Relaxed structures: C28H22O2S4

Hydrostatic pressure was applied to C28H22O2S4. The atoms and the lattice relaxed at each pressure.

C28H22O2S4 (P21/c), relaxed in r2SCAN+D3(BJ) (our DFT code):
{"group": "P2_1/c", "cell": {"a": 10.671, "b": 5.437, "c": 20.579, "beta": 98.58}, "sites": [["C", "4e", 0.0125, 0.589, 0.3345], ["C", "4e", 0.0481, 0.1904, 0.5791], ["C", "4e", 0.0708, 0.1067, 0.1185], ["C", "4e", 0.0992, 0.7208, 0.8383], ["C", "4e", 0.1948, 0.6736, 0.7978], ["C", "4e", 0.263, 0.006, 0.9809], ["C", "4e", 0.2735, 0.0283, 0.2984], ["C", "4e", 0.3326, 0.6841, 0.7094], ["C", "4e", 0.3502, 0.0229, 0.2489], ["C", "4e", 0.3789, 0.5685, 0.1139], ["C", "4e", 0.3945, 0.7326, 0.654], ["C", "4e", 0.4038, 0.1602, 0.5125], ["C", "4e", 0.4427, 0.5314, 0.0577], ["C", "4e", 0.4597, 0.1868, 0.4564], ["H", "4e", 0.0094, 0.0571, 0.7987], ["H", "4e", 0.0994, 0.1306, 0.5405], ["H", "4e", 0.1458, 0.5231, 0.6143], ["H", "4e", 0.1886, 0.5885, 0.5017], ["H", "4e", 0.2228, 0.087, 0.9338], ["H", "4e", 0.2729, 0.1773, 0.3332], ["H", "4e", 0.3119, 0.0729, 0.623], ["H", "4e", 0.3372, 0.6249, 0.4737], ["H", "4e", 0.4164, 0.166, 0.2407], ["H", "4e", 0.4288, 0.1658, 0.9226], ["H", "4e", 0.4586, 0.5862, 0.6445], ["O", "4e", 0.3093, 0.1915, 0.0271], ["S", "4e", 0.0756, 0.5203, 0.901], ["S", "4e", 0.2187, 0.6253, 0.2352]]}

C28H22O2S4 (P21/c), relaxed in rVV10 (our DFT code):
{"group": "P2_1/c", "cell": {"a": 10.685, "b": 5.437, "c": 20.589, "beta": 99.04}, "sites": [["C", "4e", 0.0112, 0.5915, 0.3354], ["C", "4e", 0.0506, 0.185, 0.5784], ["C", "4e", 0.0727, 0.1099, 0.1178], ["C", "4e", 0.0981, 0.717, 0.8391], ["C", "4e", 0.194, 0.6702, 0.7987], ["C", "4e", 0.2615, 0.0001, 0.98], ["C", "4e", 0.2729, 0.0329, 0.2991], ["C", "4e", 0.3325, 0.6818, 0.71], ["C", "4e", 0.3498, 0.027, 0.2495], ["C", "4e", 0.3794, 0.5679, 0.1145], ["C", "4e", 0.3942, 0.7308, 0.6545], ["C", "4e", 0.4038, 0.1617, 0.5123], ["C", "4e", 0.4429, 0.5308, 0.0581], ["C", "4e", 0.4591, 0.1876, 0.4559], ["H", "4e", 0.008, 0.0567, 0.7996], ["H", "4e", 0.1025, 0.1241, 0.5401], ["H", "4e", 0.1478, 0.5214, 0.6137], ["H", "4e", 0.1874, 0.5958, 0.5012], ["H", "4e", 0.2199, 0.0822, 0.9328], ["H", "4e", 0.2725, 0.1837, 0.3338], ["H", "4e", 0.3128, 0.0754, 0.6238], ["H", "4e", 0.3364, 0.6305, 0.4727], ["H", "4e", 0.416, 0.1715, 0.2413], ["H", "4e", 0.4278, 0.1644, 0.9217], ["H", "4e", 0.4578, 0.5824, 0.6446], ["O", "4e", 0.3086, 0.1877, 0.027], ["S", "4e", 0.0739, 0.5124, 0.9018], ["S", "4e", 0.2183, 0.6248, 0.2359]]}

C28H22O2S4 (P21/c), relaxed in r2SCAN+D3(BJ)-ATM (our DFT code):
{"group": "P2_1/c", "cell": {"a": 10.709, "b": 5.467, "c": 20.652, "beta": 98.35}, "sites": [["C", "4e", 0.0136, 0.5876, 0.334], ["C", "4e", 0.0467, 0.1938, 0.5796], ["C", "4e", 0.0694, 0.105, 0.119], ["C", "4e", 0.1001, 0.7236, 0.8378], ["C", "4e", 0.1953, 0.6761, 0.7973], ["C", "4e", 0.2633, 0.0094, 0.9811], ["C", "4e", 0.2738, 0.0245, 0.2979], ["C", "4e", 0.3326, 0.6858, 0.7089], ["C", "4e", 0.3503, 0.0195, 0.2484], ["C", "4e", 0.3786, 0.5692, 0.1135], ["C", "4e", 0.3944, 0.7338, 0.6537], ["C", "4e", 0.4037, 0.1582, 0.5124], ["C", "4e", 0.4423, 0.5321, 0.0574], ["C", "4e", 0.4599, 0.1857, 0.4566], ["H", "4e", 0.0103, 0.0573, 0.7982], ["H", "4e", 0.0978, 0.1345, 0.5411], ["H", "4e", 0.1443, 0.524, 0.6149], ["H", "4e", 0.189, 0.5842, 0.502], ["H", "4e", 0.2236, 0.0888, 0.9341], ["H", "4e", 0.2734, 0.1722, 0.3327], ["H", "4e", 0.3115, 0.071, 0.6224], ["H", "4e", 0.3375, 0.6209, 0.4743], ["H", "4e", 0.4165, 0.1617, 0.2403], ["H", "4e", 0.429, 0.1679, 0.923], ["H", "4e", 0.4587, 0.5885, 0.6443], ["O", "4e", 0.3089, 0.1951, 0.027], ["S", "4e", 0.0767, 0.5248, 0.9004], ["S", "4e", 0.219, 0.6246, 0.2346]]}

C28H22O2S4 (P21/c), relaxed in LDA (CP2K):
{"group": "P2_1/c", "cell": {"a": 10.373, "b": 5.321, "c": 20.365, "beta": 99.58}, "sites": [["C", "4e", 0.0072, 0.5903, 0.3358], ["C", "4e", 0.052, 0.1816, 0.5775], ["C", "4e", 0.0768, 0.1101, 0.117], ["C", "4e", 0.0966, 0.7163, 0.8395], ["C", "4e", 0.1928, 0.6684, 0.7987], ["C", "4e", 0.2574, 0.5034, 0.4792], ["C", "4e", 0.2735, 0.0379, 0.2996], ["C", "4e", 0.3312, 0.6779, 0.7097], ["C", "4e", 0.3506, 0.0332, 0.2497], ["C", "4e", 0.3757, 0.57, 0.1133], ["C", "4e", 0.3926, 0.7272, 0.654], ["C", "4e", 0.4009, 0.1621, 0.5117], ["C", "4e", 0.4409, 0.5332, 0.0575], ["C", "4e", 0.4586, 0.191, 0.4559], ["H", "4e", 0.002, 0.0606, 0.7992], ["H", "4e", 0.1044, 0.1202, 0.5383], ["H", "4e", 0.1551, 0.5223, 0.6126], ["H", "4e", 0.1782, 0.5994, 0.4989], ["H", "4e", 0.2168, 0.0744, 0.9299], ["H", "4e", 0.2741, 0.1902, 0.3354], ["H", "4e", 0.3061, 0.0761, 0.622], ["H", "4e", 0.3351, 0.6401, 0.4745], ["H", "4e", 0.4197, 0.1801, 0.2416], ["H", "4e", 0.4265, 0.1557, 0.9216], ["H", "4e", 0.4587, 0.5767, 0.644], ["O", "4e", 0.3028, 0.1889, 0.0254], ["S", "4e", 0.0745, 0.5102, 0.9023], ["S", "4e", 0.2154, 0.6271, 0.2354]]}

C28H22O2S4 (P21/c), at 1 GPa, relaxed in r2SCAN+D3(BJ) (our DFT code) (doubtful: two programs disagree under rVV10):
{"group": "P2_1/c", "cell": {"a": 10.429, "b": 5.29, "c": 20.293, "beta": 99.66}, "sites": [["C", "4e", 0.0088, 0.5879, 0.3362], ["C", "4e", 0.0533, 0.1841, 0.5771], ["C", "4e", 0.0758, 0.1057, 0.1166], ["C", "4e", 0.0964, 0.7152, 0.8402], ["C", "4e", 0.1938, 0.6662, 0.7999], ["C", "4e", 0.2599, 0.5124, 0.4806], ["C", "4e", 0.2729, 0.0428, 0.3005], ["C", "4e", 0.3329, 0.6763, 0.711], ["C", "4e", 0.3503, 0.0379, 0.2504], ["C", "4e", 0.3807, 0.5651, 0.1158], ["C", "4e", 0.3951, 0.7268, 0.6553], ["C", "4e", 0.4046, 0.1693, 0.5131], ["C", "4e", 0.4446, 0.5283, 0.059], ["C", "4e", 0.4582, 0.1927, 0.4556], ["H", "4e", 0.0066, 0.0634, 0.8003], ["H", "4e", 0.1058, 0.1222, 0.5386], ["H", "4e", 0.1517, 0.5291, 0.6122], ["H", "4e", 0.1852, 0.6114, 0.5018], ["H", "4e", 0.2157, 0.0764, 0.9338], ["H", "4e", 0.2715, 0.1966, 0.3353], ["H", "4e", 0.3143, 0.0825, 0.6257], ["H", "4e", 0.3341, 0.6466, 0.4713], ["H", "4e", 0.4167, 0.186, 0.2417], ["H", "4e", 0.4271, 0.1542, 0.9215], ["H", "4e", 0.4585, 0.5741, 0.6449], ["O", "4e", 0.3111, 0.1735, 0.0286], ["S", "4e", 0.0719, 0.5076, 0.9029], ["S", "4e", 0.2182, 0.6259, 0.2369]]}

C28H22O2S4 (P21/c), at 1 GPa, relaxed in rVV10 (our DFT code) (doubtful: two programs disagree under rVV10):
{"group": "P2_1/c", "cell": {"a": 10.489, "b": 5.298, "c": 20.322, "beta": 99.88}, "sites": [["C", "4e", 0.0072, 0.5923, 0.3367], ["C", "4e", 0.0556, 0.178, 0.5767], ["C", "4e", 0.0776, 0.1104, 0.1162], ["C", "4e", 0.0949, 0.7101, 0.8406], ["C", "4e", 0.1925, 0.6625, 0.8004], ["C", "4e", 0.2591, 0.5162, 0.4799], ["C", "4e", 0.272, 0.0469, 0.3009], ["C", "4e", 0.3325, 0.674, 0.7113], ["C", "4e", 0.3496, 0.0413, 0.2509], ["C", "4e", 0.3807, 0.5648, 0.1161], ["C", "4e", 0.3948, 0.7255, 0.6556], ["C", "4e", 0.4047, 0.1701, 0.5129], ["C", "4e", 0.4445, 0.5282, 0.0592], ["C", "4e", 0.4581, 0.1932, 0.4551], ["H", "4e", 0.0046, 0.0604, 0.8007], ["H", "4e", 0.1083, 0.1159, 0.5381], ["H", "4e", 0.1534, 0.5254, 0.6119], ["H", "4e", 0.1843, 0.6153, 0.5011], ["H", "4e", 0.215, 0.0731, 0.9327], ["H", "4e", 0.2711, 0.2021, 0.3358], ["H", "4e", 0.3144, 0.0836, 0.6261], ["H", "4e", 0.3339, 0.6506, 0.471], ["H", "4e", 0.4162, 0.1903, 0.2423], ["H", "4e", 0.4266, 0.1533, 0.9207], ["H", "4e", 0.4579, 0.5717, 0.645], ["O", "4e", 0.3105, 0.1718, 0.0285], ["S", "4e", 0.0701, 0.0005, 0.4035], ["S", "4e", 0.2173, 0.6265, 0.2372]]}

C28H22O2S4 (P21/c), at 1 GPa, relaxed in r2SCAN+D3(BJ)-ATM (our DFT code):
{"group": "P2_1/c", "cell": {"a": 10.449, "b": 5.308, "c": 20.333, "beta": 99.56}, "sites": [["C", "4e", 0.0095, 0.5873, 0.336], ["C", "4e", 0.0525, 0.1856, 0.5774], ["C", "4e", 0.075, 0.1049, 0.1168], ["C", "4e", 0.0969, 0.7164, 0.84], ["C", "4e", 0.194, 0.6678, 0.7996], ["C", "4e", 0.2601, 0.5102, 0.4807], ["C", "4e", 0.273, 0.0406, 0.3001], ["C", "4e", 0.3329, 0.6778, 0.7107], ["C", "4e", 0.3503, 0.0357, 0.2501], ["C", "4e", 0.3808, 0.5654, 0.1156], ["C", "4e", 0.3952, 0.7276, 0.6551], ["C", "4e", 0.4048, 0.1686, 0.5131], ["C", "4e", 0.4446, 0.5286, 0.0589], ["C", "4e", 0.4584, 0.1923, 0.4558], ["H", "4e", 0.0071, 0.0635, 0.8002], ["H", "4e", 0.1049, 0.1241, 0.5389], ["H", "4e", 0.1507, 0.5295, 0.6125], ["H", "4e", 0.1858, 0.6088, 0.502], ["H", "4e", 0.2159, 0.0783, 0.9341], ["H", "4e", 0.2717, 0.1939, 0.3349], ["H", "4e", 0.3145, 0.0818, 0.6255], ["H", "4e", 0.3344, 0.6436, 0.4715], ["H", "4e", 0.4166, 0.1834, 0.2414], ["H", "4e", 0.4273, 0.155, 0.9219], ["H", "4e", 0.4586, 0.5756, 0.6447], ["O", "4e", 0.3115, 0.1746, 0.0287], ["S", "4e", 0.0724, 0.5096, 0.9026], ["S", "4e", 0.2185, 0.6251, 0.2368]]}

C28H22O2S4 (P21/c), at 2 GPa, relaxed in r2SCAN+D3(BJ)-ATM (our DFT code):
{"group": "P2_1/c", "cell": {"a": 10.25, "b": 5.214, "c": 20.204, "beta": 100.19}, "sites": [["C", "4e", 0.0067, 0.5863, 0.3371], ["C", "4e", 0.0563, 0.1819, 0.5762], ["C", "4e", 0.0789, 0.1038, 0.1156], ["C", "4e", 0.0951, 0.7129, 0.841], ["C", "4e", 0.1935, 0.6638, 0.8007], ["C", "4e", 0.258, 0.5235, 0.4815], ["C", "4e", 0.273, 0.0495, 0.301], ["C", "4e", 0.3334, 0.6737, 0.7115], ["C", "4e", 0.3507, 0.0448, 0.2507], ["C", "4e", 0.3829, 0.562, 0.117], ["C", "4e", 0.3963, 0.7249, 0.6558], ["C", "4e", 0.406, 0.1759, 0.514], ["C", "4e", 0.4466, 0.5256, 0.0599], ["C", "4e", 0.4572, 0.1963, 0.4555], ["H", "4e", 0.0047, 0.0677, 0.8012], ["H", "4e", 0.1093, 0.1193, 0.5377], ["H", "4e", 0.1552, 0.534, 0.611], ["H", "4e", 0.1844, 0.6263, 0.5036], ["H", "4e", 0.2095, 0.0714, 0.9357], ["H", "4e", 0.2715, 0.2058, 0.3359], ["H", "4e", 0.3171, 0.0895, 0.6276], ["H", "4e", 0.3322, 0.6578, 0.4699], ["H", "4e", 0.4171, 0.1959, 0.2414], ["H", "4e", 0.4259, 0.1468, 0.9216], ["H", "4e", 0.4592, 0.5687, 0.6448], ["O", "4e", 0.3141, 0.1599, 0.0305], ["S", "4e", 0.0701, 0.5018, 0.9036], ["S", "4e", 0.2179, 0.6249, 0.2377]]}

C28H22O2S4 (P21/c), at 2 GPa, relaxed in LDA (CP2K):
{"group": "P2_1/c", "cell": {"a": 10.06, "b": 5.101, "c": 19.941, "beta": 100.93}, "sites": [["C", "4e", 0.0023, 0.5884, 0.3381], ["C", "4e", 0.0603, 0.1739, 0.5747], ["C", "4e", 0.0837, 0.1065, 0.1144], ["C", "4e", 0.0922, 0.7064, 0.8422], ["C", "4e", 0.1909, 0.6561, 0.8016], ["C", "4e", 0.2557, 0.5339, 0.4803], ["C", "4e", 0.2716, 0.062, 0.3023], ["C", "4e", 0.3322, 0.6659, 0.7123], ["C", "4e", 0.35, 0.0577, 0.2519], ["C", "4e", 0.3812, 0.5625, 0.1173], ["C", "4e", 0.3951, 0.719, 0.6564], ["C", "4e", 0.4048, 0.1794, 0.5138], ["C", "4e", 0.446, 0.5261, 0.0602], ["C", "4e", 0.4567, 0.2007, 0.4549], ["H", "4e", 0.0008, 0.5706, 0.6987], ["H", "4e", 0.1143, 0.1108, 0.5352], ["H", "4e", 0.1621, 0.5356, 0.6095], ["H", "4e", 0.1782, 0.6395, 0.5015], ["H", "4e", 0.2062, 0.0611, 0.9325], ["H", "4e", 0.2703, 0.2225, 0.3383], ["H", "4e", 0.3134, 0.0938, 0.6276], ["H", "4e", 0.3322, 0.6743, 0.4698], ["H", "4e", 0.4186, 0.2131, 0.2426], ["H", "4e", 0.4249, 0.1359, 0.9205], ["H", "4e", 0.4593, 0.5585, 0.6446], ["O", "4e", 0.3112, 0.1537, 0.0299], ["S", "4e", 0.0676, 0.0099, 0.4051], ["S", "4e", 0.2154, 0.628, 0.2383]]}

C28H22O2S4 (P21/c), at 3 GPa, relaxed in rVV10 (our DFT code):
{"group": "P2_1/c", "cell": {"a": 10.197, "b": 5.149, "c": 20.027, "beta": 101.1}, "sites": [["C", "4e", 0.0033, 0.5936, 0.3378], ["C", "4e", 0.0613, 0.17, 0.5751], ["C", "4e", 0.083, 0.1106, 0.1147], ["C", "4e", 0.092, 0.7008, 0.8421], ["C", "4e", 0.1917, 0.6518, 0.8021], ["C", "4e", 0.2554, 0.5352, 0.4802], ["C", "4e", 0.2716, 0.0656, 0.3025], ["C", "4e", 0.3335, 0.6637, 0.7128], ["C", "4e", 0.3501, 0.0601, 0.252], ["C", "4e", 0.3839, 0.563, 0.1184], ["C", "4e", 0.3968, 0.7171, 0.6569], ["C", "4e", 0.4059, 0.18, 0.514], ["C", "4e", 0.4478, 0.5248, 0.0609], ["C", "4e", 0.4558, 0.1998, 0.4545], ["H", "4e", 0.002, 0.0641, 0.8017], ["H", "4e", 0.1153, 0.1066, 0.5365], ["H", "4e", 0.1592, 0.5315, 0.61], ["H", "4e", 0.1797, 0.6374, 0.5019], ["H", "4e", 0.2073, 0.0622, 0.9332], ["H", "4e", 0.2695, 0.226, 0.3374], ["H", "4e", 0.3181, 0.0914, 0.6294], ["H", "4e", 0.33, 0.6736, 0.4691], ["H", "4e", 0.4166, 0.2145, 0.2425], ["H", "4e", 0.4241, 0.1398, 0.92], ["H", "4e", 0.4597, 0.5579, 0.6453], ["O", "4e", 0.3131, 0.1516, 0.0307], ["S", "4e", 0.066, 0.0163, 0.4051], ["S", "4e", 0.217, 0.6298, 0.2389]]}

C28H22O2S4 (P21/c), at 3 GPa, relaxed in r2SCAN+D3(BJ)-ATM (our DFT code):
{"group": "P2_1/c", "cell": {"a": 10.139, "b": 5.144, "c": 20.005, "beta": 100.83}, "sites": [["C", "4e", 0.0048, 0.5885, 0.3375], ["C", "4e", 0.0592, 0.1769, 0.5755], ["C", "4e", 0.0813, 0.1051, 0.1151], ["C", "4e", 0.0933, 0.7067, 0.8417], ["C", "4e", 0.1927, 0.6567, 0.8015], ["C", "4e", 0.2563, 0.5313, 0.4812], ["C", "4e", 0.2721, 0.0604, 0.3019], ["C", "4e", 0.3336, 0.6668, 0.7123], ["C", "4e", 0.3504, 0.0558, 0.2514], ["C", "4e", 0.3836, 0.5629, 0.118], ["C", "4e", 0.397, 0.7194, 0.6565], ["C", "4e", 0.406, 0.1794, 0.5142], ["C", "4e", 0.4476, 0.5253, 0.0606], ["C", "4e", 0.4562, 0.1994, 0.455], ["H", "4e", 0.0038, 0.068, 0.8015], ["H", "4e", 0.1131, 0.1138, 0.5369], ["H", "4e", 0.1577, 0.5359, 0.6103], ["H", "4e", 0.1817, 0.6349, 0.5033], ["H", "4e", 0.207, 0.0658, 0.9349], ["H", "4e", 0.2696, 0.2194, 0.3368], ["H", "4e", 0.3176, 0.0907, 0.6288], ["H", "4e", 0.3306, 0.668, 0.4694], ["H", "4e", 0.4168, 0.2094, 0.2418], ["H", "4e", 0.4248, 0.1405, 0.921], ["H", "4e", 0.4602, 0.5612, 0.6452], ["O", "4e", 0.3142, 0.1531, 0.0311], ["S", "4e", 0.0676, 0.0074, 0.4045], ["S", "4e", 0.2177, 0.6284, 0.2384]]}

C28H22O2S4 (P21/c), at 3 GPa, relaxed in LDA (CP2K):
{"group": "P2_1/c", "cell": {"a": 9.957, "b": 5.042, "c": 19.796, "beta": 101.48}, "sites": [["C", "4e", 0.0006, 0.5923, 0.3382], ["C", "4e", 0.0632, 0.1667, 0.5745], ["C", "4e", 0.0861, 0.11, 0.1142], ["C", "4e", 0.0906, 0.6992, 0.8425], ["C", "4e", 0.1906, 0.649, 0.8021], ["C", "4e", 0.2542, 0.5419, 0.4805], ["C", "4e", 0.2715, 0.0722, 0.3028], ["C", "4e", 0.3328, 0.6598, 0.7128], ["C", "4e", 0.3504, 0.0674, 0.2522], ["C", "4e", 0.3828, 0.5622, 0.1182], ["C", "4e", 0.3963, 0.715, 0.6569], ["C", "4e", 0.4053, 0.1832, 0.5141], ["C", "4e", 0.4475, 0.5249, 0.0609], ["C", "4e", 0.4555, 0.2032, 0.4545], ["H", "4e", 0.0017, 0.5688, 0.6986], ["H", "4e", 0.1179, 0.1031, 0.535], ["H", "4e", 0.1647, 0.5346, 0.6091], ["H", "4e", 0.1773, 0.65, 0.5023], ["H", "4e", 0.2023, 0.0555, 0.9327], ["H", "4e", 0.2694, 0.2352, 0.3386], ["H", "4e", 0.315, 0.0962, 0.629], ["H", "4e", 0.3309, 0.6828, 0.469], ["H", "4e", 0.419, 0.225, 0.2425], ["H", "4e", 0.4235, 0.1305, 0.92], ["H", "4e", 0.4605, 0.5524, 0.6446], ["O", "4e", 0.312, 0.1466, 0.0306], ["S", "4e", 0.0653, 0.0201, 0.4053], ["S", "4e", 0.2152, 0.6319, 0.2387]]}

C28H22O2S4 (P21/c), at 4 GPa, relaxed in r2SCAN+D3(BJ) (our DFT code):
{"group": "P2_1/c", "cell": {"a": 10.026, "b": 5.076, "c": 19.875, "beta": 101.32}, "sites": [["C", "4e", 0.0027, 0.5901, 0.3378], ["C", "4e", 0.062, 0.1724, 0.5749], ["C", "4e", 0.084, 0.1061, 0.1145], ["C", "4e", 0.0917, 0.7018, 0.8422], ["C", "4e", 0.192, 0.6511, 0.8022], ["C", "4e", 0.255, 0.5393, 0.4812], ["C", "4e", 0.2717, 0.0694, 0.3026], ["C", "4e", 0.3337, 0.6612, 0.7128], ["C", "4e", 0.3504, 0.0649, 0.2519], ["C", "4e", 0.3846, 0.5627, 0.1187], ["C", "4e", 0.3976, 0.7155, 0.657], ["C", "4e", 0.4062, 0.1825, 0.5146], ["C", "4e", 0.449, 0.5247, 0.0612], ["C", "4e", 0.4549, 0.2027, 0.4546], ["H", "4e", 0.0025, 0.0686, 0.8017], ["H", "4e", 0.1164, 0.1088, 0.5363], ["H", "4e", 0.1605, 0.5376, 0.6096], ["H", "4e", 0.1796, 0.6434, 0.5033], ["H", "4e", 0.2049, 0.0603, 0.9347], ["H", "4e", 0.2686, 0.2306, 0.3375], ["H", "4e", 0.3184, 0.0927, 0.6301], ["H", "4e", 0.3292, 0.6786, 0.469], ["H", "4e", 0.4168, 0.2208, 0.2419], ["H", "4e", 0.4234, 0.1343, 0.9204], ["H", "4e", 0.4611, 0.5553, 0.6454], ["O", "4e", 0.3146, 0.1464, 0.0317], ["S", "4e", 0.0657, 0.0152, 0.4051], ["S", "4e", 0.2172, 0.6309, 0.239]]}

C28H22O2S4 (P21/c), at 4 GPa, relaxed in rVV10 (our DFT code):
{"group": "P2_1/c", "cell": {"a": 10.088, "b": 5.098, "c": 19.924, "beta": 101.56}, "sites": [["C", "4e", 0.0014, 0.5941, 0.3378], ["C", "4e", 0.0639, 0.1673, 0.5749], ["C", "4e", 0.0854, 0.1104, 0.1146], ["C", "4e", 0.0904, 0.6975, 0.8422], ["C", "4e", 0.191, 0.6473, 0.8025], ["C", "4e", 0.2543, 0.5421, 0.4804], ["C", "4e", 0.2712, 0.0728, 0.3028], ["C", "4e", 0.3335, 0.6594, 0.7131], ["C", "4e", 0.35, 0.0672, 0.2522], ["C", "4e", 0.3848, 0.563, 0.1191], ["C", "4e", 0.3974, 0.7136, 0.6572], ["C", "4e", 0.4063, 0.1831, 0.5144], ["C", "4e", 0.4489, 0.5242, 0.0614], ["C", "4e", 0.4548, 0.2023, 0.4543], ["H", "4e", 0.0007, 0.0653, 0.8016], ["H", "4e", 0.1184, 0.1036, 0.5363], ["H", "4e", 0.1617, 0.534, 0.6097], ["H", "4e", 0.178, 0.6448, 0.5023], ["H", "4e", 0.2052, 0.0578, 0.9334], ["H", "4e", 0.2686, 0.235, 0.3378], ["H", "4e", 0.3188, 0.093, 0.6304], ["H", "4e", 0.3289, 0.6823, 0.4688], ["H", "4e", 0.4165, 0.2236, 0.2423], ["H", "4e", 0.4229, 0.1348, 0.9198], ["H", "4e", 0.4606, 0.5528, 0.6454], ["O", "4e", 0.3138, 0.1453, 0.0314], ["S", "4e", 0.0642, 0.0218, 0.4053], ["S", "4e", 0.2163, 0.6318, 0.2392]]}

C28H22O2S4 (P21/c), at 4 GPa, relaxed in r2SCAN+D3(BJ)-ATM (our DFT code):
{"group": "P2_1/c", "cell": {"a": 10.028, "b": 5.091, "c": 19.888, "beta": 101.29}, "sites": [["C", "4e", 0.0032, 0.5893, 0.3378], ["C", "4e", 0.0615, 0.1739, 0.575], ["C", "4e", 0.0835, 0.1053, 0.1146], ["C", "4e", 0.0921, 0.7028, 0.8422], ["C", "4e", 0.1922, 0.6525, 0.802], ["C", "4e", 0.2548, 0.5385, 0.4814], ["C", "4e", 0.2717, 0.0677, 0.3024], ["C", "4e", 0.3337, 0.6623, 0.7127], ["C", "4e", 0.3503, 0.0633, 0.2517], ["C", "4e", 0.3845, 0.5625, 0.1187], ["C", "4e", 0.3977, 0.7161, 0.6569], ["C", "4e", 0.4063, 0.1828, 0.5146], ["C", "4e", 0.4487, 0.5242, 0.0612], ["C", "4e", 0.4552, 0.2018, 0.4547], ["H", "4e", 0.0028, 0.069, 0.8017], ["H", "4e", 0.1159, 0.1104, 0.5363], ["H", "4e", 0.1599, 0.5381, 0.6097], ["H", "4e", 0.1799, 0.6433, 0.5037], ["H", "4e", 0.2041, 0.061, 0.9351], ["H", "4e", 0.2687, 0.2286, 0.3373], ["H", "4e", 0.3184, 0.0928, 0.6299], ["H", "4e", 0.3291, 0.6767, 0.469], ["H", "4e", 0.4167, 0.2189, 0.2417], ["H", "4e", 0.4236, 0.1355, 0.9206], ["H", "4e", 0.4612, 0.5562, 0.6453], ["O", "4e", 0.3149, 0.1465, 0.0319], ["S", "4e", 0.066, 0.0134, 0.4051], ["S", "4e", 0.2173, 0.6302, 0.2389]]}

C28H22O2S4 (P21/c), at 4 GPa, relaxed in LDA (CP2K):
{"group": "P2_1/c", "cell": {"a": 9.86, "b": 4.998, "c": 19.684, "beta": 101.91}, "sites": [["C", "4e", 0.0004, 0.0924, 0.1614], ["C", "4e", 0.065, 0.1645, 0.5741], ["C", "4e", 0.0876, 0.1096, 0.1137], ["C", "4e", 0.0898, 0.6961, 0.8428], ["C", "4e", 0.1904, 0.6451, 0.8026], ["C", "4e", 0.2532, 0.5481, 0.4807], ["C", "4e", 0.2712, 0.079, 0.3031], ["C", "4e", 0.3334, 0.6561, 0.7132], ["C", "4e", 0.3506, 0.0741, 0.2524], ["C", "4e", 0.3842, 0.5611, 0.1191], ["C", "4e", 0.3973, 0.7124, 0.6573], ["C", "4e", 0.4059, 0.1866, 0.5145], ["C", "4e", 0.4489, 0.5234, 0.0616], ["C", "4e", 0.4546, 0.205, 0.4542], ["H", "4e", 0.0019, 0.5703, 0.6983], ["H", "4e", 0.1201, 0.1006, 0.5345], ["H", "4e", 0.1661, 0.5374, 0.6085], ["H", "4e", 0.1763, 0.6578, 0.5028], ["H", "4e", 0.1993, 0.0515, 0.9331], ["H", "4e", 0.2684, 0.2438, 0.3389], ["H", "4e", 0.3165, 0.099, 0.6302], ["H", "4e", 0.3298, 0.6898, 0.4684], ["H", "4e", 0.4189, 0.2336, 0.2423], ["H", "4e", 0.4224, 0.1264, 0.9197], ["H", "4e", 0.4615, 0.5481, 0.6448], ["O", "4e", 0.3134, 0.14, 0.0315], ["S", "4e", 0.064, 0.0252, 0.4058], ["S", "4e", 0.2155, 0.6332, 0.2392]]}
